Relaxed structures: Al2TeSe

Sheets with different numbers of (0001) layers were taken from layered Al2TeSe, stacked as in the bulk. Indices refer to the conventional cell of the ordered crystal (R3m). Each sheet stands free in vacuum, and its atoms and in-plane lattice relaxed.

A sheet of Al2TeSe (R3m), 4 layers, relaxed in PBE+D3(BJ) (GPAW):
16
Lattice="3.9004 0 0 -1.9502 3.3779 0 0 0 42.9768" pbc="T T F"
Se 0 2.252 6.502
Al 0 0 7.6
Al 0 0 10.155
Te 0 2.252 11.521
Se 1.95 1.126 14.83
Al 0 2.252 15.924
Al 0 2.252 18.477
Te 1.95 1.126 19.842
Se 0 0 23.138
Al 1.95 1.126 24.232
Al 1.95 1.126 26.785
Te 0 0 28.15
Se 0 2.252 31.457
Al 0 0 32.553
Al 0 0 35.107
Te 0 2.252 36.475
